Relaxed structures: BaFe2Ga5

In BaFe2Ga5, a fraction x of the Fe atoms was replaced by Cu. Every composition used one cell of 16 atoms with 4 of these sites, and the atoms and the lattice relaxed.

BaFe2Ga5 (C2/m), spin-polarized, relaxed in PBEsol:
{"group": "C2/m", "cell": {"a": 11.103, "b": 6.946, "c": 4.043, "beta": 111.35}, "sites": [["Ba", "2a", 0, 0, 0], ["Fe", "4i", 0.222, 0.5, 0.2219], ["Ga", "2b", 0, 0.5, 0], ["Ga", "8j", 0.1706, 0.3099, 0.6706]]}

Ba2Fe3CuGa10 (Cm), spin-polarized, relaxed in HSE06 (doubtful):
{"group": "Cm", "cell": {"a": 11.142, "b": 7.32, "c": 8.334, "beta": 112.04}, "sites": [["Ba", "2a", 0.0015, 0, 0.0002], ["Ba", "2a", 0.002, 0, 0.5015], ["Cu", "2a", 0.2626, 0, 0.3796], ["Fe", "2a", 0.2266, 0.5, 0.6103], ["Fe", "2a", 0.2317, 0.5, 0.1189], ["Fe", "2a", 0.2715, 0, 0.887], ["Ga", "2a", 0.0015, 0.5, 0.0012], ["Ga", "2a", 0.4959, 0, 0.4983], ["Ga", "4b", 0.1546, 0.3152, 0.8275], ["Ga", "4b", 0.1581, 0.3107, 0.33], ["Ga", "4b", 0.3439, 0.1849, 0.6722], ["Ga", "4b", 0.3468, 0.1855, 0.1719]]}

BaFeCuGa5 (C2/m), spin-polarized, relaxed in HSE06 (doubtful):
{"group": "C2/m", "cell": {"a": 11.031, "b": 7.284, "c": 8.37, "beta": 112.15}, "sites": [["Ba", "4i", 0.0002, 0, 0.7513], ["Cu", "4i", 0.2398, 0.5, 0.3752], ["Fe", "4i", 0.2269, 0.5, 0.8588], ["Ga", "4i", 0.0055, 0.5, 0.2491], ["Ga", "8j", 0.1535, 0.3114, 0.5785], ["Ga", "8j", 0.156, 0.3157, 0.0764]]}

Ba2FeCu3Ga10 (Cm), relaxed in HSE06:
{"group": "Cm", "cell": {"a": 10.964, "b": 7.125, "c": 8.312, "beta": 112.11}, "sites": [["Ba", "2a", 0.0031, 0, 0.997], ["Ba", "2a", 0.4956, 0.5, 0.5012], ["Cu", "2a", 0.2331, 0.5, 0.6117], ["Cu", "2a", 0.2369, 0.5, 0.1235], ["Cu", "2a", 0.2612, 0, 0.3749], ["Fe", "2a", 0.2788, 0, 0.8888], ["Ga", "2a", 0.0031, 0.5, 0.9943], ["Ga", "2a", 0.4973, 0, 0.5156], ["Ga", "4b", 0.1491, 0.3127, 0.3274], ["Ga", "4b", 0.1653, 0.3046, 0.8314], ["Ga", "4b", 0.3352, 0.1848, 0.6761], ["Ga", "4b", 0.3459, 0.186, 0.1616]]}

BaCu2Ga5 (C2/m), relaxed in PBEsol:
{"group": "C2/m", "cell": {"a": 10.796, "b": 7.089, "c": 4.13, "beta": 112.48}, "sites": [["Ba", "2a", 0, 0, 0], ["Cu", "4i", 0.2365, 0.5, 0.2357], ["Ga", "2b", 0, 0.5, 0], ["Ga", "8j", 0.1533, 0.3118, 0.6529]]}

BaCu2Ga5 (C2/m), relaxed in HSE06:
{"group": "C2/m", "cell": {"a": 10.933, "b": 7.214, "c": 4.179, "beta": 112.42}, "sites": [["Ba", "2a", 0, 0, 0], ["Cu", "4i", 0.2375, 0.5, 0.2369], ["Ga", "2b", 0, 0.5, 0], ["Ga", "8j", 0.1529, 0.3134, 0.6527]]}
